NaMnHfF7 (Cmcm)

The starting structure is that of TlCdZrF7 (Cmcm), with Cd replaced by Mn, Tl replaced by Na, and Zr replaced by Hf.

Method
VASP relaxed the atoms and the lattice in PBE+U, with PBE PAW potentials (F, Na_pv, Mn_pv, Hf_pv), a 520 eV cutoff, Gaussian smearing of 0.05 eV, U = 3.9 eV on Mn d and 4×4×3 k-points along the computed cell's own vectors. r2SCAN was run once at that geometry, with no U, from the same starting spins. The spins are collinear and spin–orbit coupling is left out, so no moment has an orbital part. An atom's moment is the part within a sphere round it, so the atoms' moments needn't add up to the cell's. In a test, such moments on V to Ni lay typically 0.2 to 0.4 μB from measured ordered moments. In a test, a search of spin orders like the one below ended with antiparallel spins for three in four known antiferromagnets, and with parallel ones for seven in eight ferromagnets.

Computing times, on virtual CPUs of a shared server
Method | k-points | Work | Runs | Total CPU time
PBE+U (VASP) | 4×4×3 | 1 cell of 20 atoms, relaxed | 3 | 58 min
r2SCAN (VASP) | 4×4×3 | 1 cell of 20 atoms, fixed geometry | 1 | 63 min
A total includes any relaxation, mostly from another method's geometry, and further runs for band edges, spin states, other properties or references, whose cells and meshes can differ.

A machine-learned potential finds that the relaxed structure, once disturbed, distorts and gains about 32 meV per atom or more. The PBE+U formation energy is against the pure elements, each relaxed by the same method but with no U on Mn. It includes the fitted corrections of Wang et al. (2021) that the Materials Project uses: −0.462 eV for each F and −1.668 eV for each Mn. In a test on known compounds, such values lay typically 0.05 eV per atom from measured enthalpies, and over 0.18 in one case of ten. It doesn't show whether the crystal is stable against other compounds.

Structure
The crystal is orthorhombic, Cmcm (No. 63), with a = 6.750 Å, b = 10.675 Å, c = 8.217 Å. These and the sites are of the conventional cell, and the computed one has 20 atoms.

Element | Site | Position | Spin moment in PBE+U (μB) | Spin moment in r2SCAN (μB)
F | 8f | 0, 0.2089, 0.0064 | 0.02 | 0.02
F | 8g | 0.2988, 0.1419, 1/4 | 0.01 | 0.02
F | 8g | 0.1788, 0.3579, 1/4 | 0.02 | 0.02
F | 4c | 0, 0.0077, 1/4 | 0.02 | 0.02
Na | 4b | 0, 1/2, 0 | 0.00 | 0.00
Mn | 4c | 0, 0.1912, 3/4 | 4.69 | 4.64
Hf | 4c | 0, 0.1972, 1/4 | 0.02 | 0.03

Results
Property | Method and value
Net spin moment of the 20-atom cell | PBE+U gives 10.00 μB, r2SCAN gives 10.00 μB
Formation energy | PBE+U gives −3.581 eV/atom
Volume | PBE+U gives 14.80 Å³ per atom

In PBE+U the state given has parallel spins, and a gap at the computed k-points. Its spins started with sizes of 5 μB on Mn. The crystal was first relaxed from a start with parallel spins, and one other pattern of signs was then tried at that geometry. The first state is the one given. The other had antiparallel spins that cancel, and lay within 1 meV per atom of Mn of it, above or below. So small a difference leaves the true order open. The relaxation kept the symmetry of the atoms and their starting spins. Any distortions of under 0.02 Å were then averaged out.